NbCr2As12 (C2/c)

The starting structure is that of NbMn2P12 (C2/c), with Mn replaced by Cr, and P replaced by As.

VASP relaxed the atoms and the lattice in PBE, with PBE PAW potentials (Cr_pv, As, Nb_pv), a 520 eV cutoff, Gaussian smearing of 0.1 eV and 5×5×3 k-points along the computed cell's own vectors. The spins are collinear and spin–orbit coupling is left out, so no moment has an orbital part. An atom's moment is the part within a sphere round it, so the atoms' moments needn't add up to the cell's. In a test, such moments on V to Ni lay typically 0.2 to 0.4 μB from measured ordered moments. In a test, a search of spin orders like the one below ended with antiparallel spins for three in four known antiferromagnets, and with parallel ones for seven in eight ferromagnets.

Computing times, on virtual CPUs of a shared server
Method | k-points | Work | Runs | Total CPU time
PBE (VASP) | 5×5×3 | 1 cell of 30 atoms, relaxed | 6 | 10 h
A total includes any relaxation, mostly from another method's geometry, and further runs for band edges, spin states, other properties or references, whose cells and meshes can differ.

The PBE formation energy is against the pure elements, each relaxed by the same method, and has no fitted corrections. In a test on known compounds, such values lay typically 0.05 eV per atom from measured enthalpies, and over 0.18 in one case of ten. It doesn't show whether the crystal is stable against other compounds.

The crystal is monoclinic, C2/c (No. 15), with a = 17.511 Å, b = 6.289 Å, c = 11.509 Å, β = 115.3°. These and the sites are of the conventional cell, and the computed one has 30 atoms.

Element | Site | Position | Spin moment in PBE (μB)
Cr | 8f | 0.1804, 0.1967, 0.5422 | 1.54
As | 8f | 0.2272, 0.1734, 0.0783 | 0.00
As | 8f | 0.0581, 0.3668, 0.1650 | 0.01
As | 8f | 0.3535, 0.3137, 0.2673 | −0.02
As | 8f | 0.0355, 0.0378, 0.4231 | −0.03
As | 8f | 0.3888, 0.0530, 0.0084 | −0.03
As | 8f | 0.1801, 0.1777, 0.3345 | −0.06
Nb | 4e | 0, 0.6993, 1/4 | 0.11

Net spin moment of the 30-atom cell: PBE gives 6.04 μB
Formation energy: PBE gives −0.118 eV/atom
Volume: PBE gives 19.10 Å³ per atom

In PBE the state given has parallel spins, and no gap or one of under 0.1 eV. Its spins started with sizes of 3 μB on Cr. The crystal was first relaxed from a start with parallel spins, and two other patterns of signs were then tried at that geometry. The first state is the one given. The nearest other had antiparallel spins that cancel, and lay 15 meV per atom of Cr above it. An order that wasn't tried may lie lower. The relaxation kept the symmetry of the atoms and their starting spins. Any distortions of under 0.02 Å were then averaged out.